Orthorhombic WRuCoCu from first principles

This crystal was built from WRuCoNi (Pmmm) by replacing Ni by Cu.

Method
Our DFT code relaxed the cell in r2SCAN, with our DFT code's soft PAW datasets, plane waves to 500 eV, Gaussian smearing of 0.1 eV. A copy was also relaxed with the hybrid HSE06 (our DFT code), PBEsol (our DFT code) and the machine-learned potential PET-OMat-S.

Computing times, on virtual CPUs of a shared Intel Xeon server
Method | k-points | One run
r2SCAN (our DFT code) | 11×11×11 | 1.9 min on 1 CPU
PBEsol (our DFT code) | 11×11×11 | 89 s on 1 CPU
r2SCAN+rVV10 (our DFT code) | 11×11×11 | 88 s on 1 CPU
MS-B86bl (VASP) | 11×11×11 | not given
HSE06 (our DFT code) | 9×9×9 | 82 s on 4 CPUs
PET-OMat-S | n/a | under 1 s on 1 CPU
PBEsol+DMFT (w2dynamics) | 14×12×12 | not given
One run is the wall time to compute the 4-atom cell from scratch, at fixed geometry with those k-points, plus any analysis of its bands, orbitals and charges, which differs between methods. DMFT's k-points and times are for primitive cells, which can have fewer atoms, and one run covers its bands and all the iterations of its loop.

The properties listed below are for a state with no moment on Co. HSE06 tends to make a metal's bands too wide and its moments too large, so a GGA is often nearer to measurement. The density of states is a broadened average over interpolated bands, and can be 20% or more from the value at the Fermi level itself.

Structure
data_WRuCoCu
_symmetry_space_group_name_H-M 'Pmmm'
_symmetry_Int_Tables_number 47
_cell_length_a 3.442
_cell_length_b 3.838
_cell_length_c 3.839
_cell_angle_alpha 90
_cell_angle_beta 90
_cell_angle_gamma 90
loop_
_atom_site_label
_atom_site_fract_x
_atom_site_fract_y
_atom_site_fract_z
Co1 0.5 0.5 0
Cu1 0 0.5 0.5
Ru1 0.5 0 0.5
W1 0 0 0

Properties
Property | r2SCAN | HSE06 | PBEsol | PET-OMat-S
Formation energy (eV/atom) | 0.204 | 0.366 | 0.115 | 0.145
Volume per atom (Å³) | 12.68 | 12.60 | 12.54 | 13.00
Bulk modulus (GPa) | n/a | n/a | 283 | 242
Density of states at E_F (states/eV per atom) | 0.46 | 0.22 | 0.50 | n/a
Shear modulus (GPa) | n/a | n/a | 120 | 101
Debye temperature from elasticity (K) | n/a | n/a | 428 | 395
Highest phonon at Γ (cm⁻¹) | 270 | 280 | 270 | 254

It has no band gap in r2SCAN, and the states at the Fermi level are mainly Co d, W d and Ru d. It has none in HSE06 either. Dynamical mean-field theory (PBEsol+DMFT in w2dynamics; U = 7.3 eV and J = 0.88 eV on Co d; U = 9.4 eV and J = 0.98 eV on Cu d; U = 4.7 eV and J = 0.62 eV on Ru d) describes the paramagnet at 600 K. Such results depend on U and J. The paramagnet is a Fermi liquid. It has a mass enhancement of 1.2 and no large unscreened d moment.

Stability
At 0 K, r2SCAN finds no imaginary vibration at the zone centre, though PET-OMat-S finds a vibration that is very soft or unstable. In r2SCAN it is unstable against its elements.